Crystal record: ScGe2SbSe5 (P3m1)

This crystal was modelled from ScGe2SbTe5 (P3m1; itself made from Ge2Sb2Te5 by substitution) by replacing Te by Se.

How was it computed?
rVV10: plane-wave DFT (VASP), gave the structure
r2SCAN0: hybrid DFT (our DFT code), at the rVV10 geometry
LDA+SOC: plane-wave DFT (our DFT code), at the rVV10 geometry
r2SCAN: meta-GGA DFT (GPAW), at the rVV10 geometry

Computing times, on virtual CPUs of a shared Intel Xeon (Granite Rapids) server
Method | k-points | One run
rVV10 (VASP) | 8×8×2 | not given
LDA+SOC (our DFT code) | 8×8×2 | 4.5 min on 2 CPUs
r2SCAN (GPAW) | 8×8×2 | not given
r2SCAN0 (our DFT code) | 4×4×1 | 4.2 min on 1 CPU
One run is the wall time to compute the 9-atom cell from scratch, at fixed geometry with those k-points, plus any analysis of its bands, orbitals and charges, which differs between methods.

The r2SCAN0 k-mesh misses a band edge, which was reached by a step of 0.45 eV along the rVV10 bands. The geometry comes from the rVV10 functional, which tends to make lattice constants too large, by up to about 3%.

What does the calculation predict?
Property | Method and value
Band gap (eV) | rVV10 gives 0.61, r2SCAN0 gives 1.64, LDA+SOC gives 0.39, r2SCAN gives 0.71
Formation energy (eV/atom) | rVV10 gives −0.638
Volume per atom (Å³) | rVV10 gives 25.24
Harmonic-mean hole mass (m_e) | rVV10 gives 0.79

In rVV10 the gap is indirect; the valence edge is mainly Se p.

Where are the atoms?
The crystal is trigonal (P3m1). Its primitive cell in POSCAR format:
ScGe2SbSe5
1.0
4.0275 0 0
-2.0138 3.488 0
0 0 16.1727
Sc Ge Sb Se
1 2 1 5
Direct
0 0 0.3216
0.3333 0.6667 0.8961
0.6667 0.3333 0.1041
0 0 0.6717
0 0 0.0082
0.6667 0.3333 0.8011
0.3333 0.6667 0.2178
0.3333 0.6667 0.5746
0.6667 0.3333 0.405

Sc has 6 Se at 2.69 to 2.87 Å; Ge has 6 Se at 2.79 to 2.96 Å; Sb has 6 Se at 2.81 to 3.13 Å.